Crystal record: NaAuTe (F-43m)

NaAuTe was modelled from NaLiTe (F-43m) by replacing Li by Au.

Method
r2SCAN: meta-GGA DFT (VASP), gave the structure
PBEsol: plane-wave DFT (VASP), relaxed for itself
PET-MAD-S 1.6: machine-learned potential, relaxed for itself
SCAN0: hybrid DFT (VASP), at the r2SCAN geometry

Computing times, on virtual CPUs of a shared Intel Xeon server
Method | k-points | One run
r2SCAN (VASP) | 8×8×8 | not given
r2SCAN (GPAW) | 8×8×8 | 87 s on 2 CPUs
PBEsol (VASP) | 8×8×8 | not given
MS2 (GPAW) | 8×8×8 | 71 s on 2 CPUs
mTASK (VASP) | 8×8×8 | not given
SCAN0 (VASP) | 4×4×4 | not given
HSE06 (VASP) | 4×4×4 | not given
PET-MAD-S 1.6 | n/a | under 1 s on 1 CPU
One run is the wall time to compute the 3-atom cell from scratch, at fixed geometry with those k-points, plus any analysis of its bands, orbitals and charges, which differs between methods.

A machine-learned potential finds that this structure, once disturbed, distorts and gains at least 107 meV per atom. Spin-orbit coupling is left out of the properties listed below, though the crystal holds Te. SCAN0 is a global hybrid on the meta-GGA SCAN. SCAN0 typically makes a semiconductor's gap 0.7 eV too wide.

Structure
The crystal is cubic (F-43m). Its primitive cell in POSCAR format:
NaAuTe
1.0
0 3.3841 3.3841
3.3841 0 3.3841
3.3841 3.3841 0
Au Na Te
1 1 1
Direct
0.5 0.5 0.5
0 0 0
0.75 0.75 0.75

Properties
Property | Method and value
Band gap (eV) | r2SCAN gives 0.00, PBEsol gives 0.00, SCAN0 gives 0.51
Formation energy (eV/atom) | r2SCAN gives −0.467, PBEsol gives −0.336, PET-MAD-S 1.6 gives −0.443
Volume per atom (Å³) | r2SCAN gives 25.84, PBEsol gives 25.15, PET-MAD-S 1.6 gives 25.87
Bulk modulus (GPa) | PBEsol gives 46
Shear modulus (GPa) | PBEsol gives 4
Debye temperature from elasticity (K) | PBEsol gives 82
Highest TO phonon at Γ (cm⁻¹) | PBEsol gives 196, PET-MAD-S 1.6 gives 186

It has no band gap in r2SCAN. Local-orbital AM05 in the program SIESTA disagrees on the Debye temperature from elasticity, giving 164 K.

Stability
At 0 K, PBEsol finds no imaginary vibration at the zone centre, though PET-MAD-S 1.6 finds it unstable, with imaginary vibration at the zone centre (down to 26i cm⁻¹).